Relaxed structures: VB2

In VB2, a fraction x of the V atoms was replaced by Cr. Every composition used one cell of 6 atoms with 2 of these sites, and the atoms and the lattice relaxed.

VB2 (Cmmm), relaxed in PBEsol (Quantum ESPRESSO):
{"group": "Cmmm", "cell": {"a": 2.982, "b": 5.164, "c": 2.986}, "sites": [["B", "4j", 0, 0.3333, 0.5], ["V", "2a", 0, 0, 0]]}
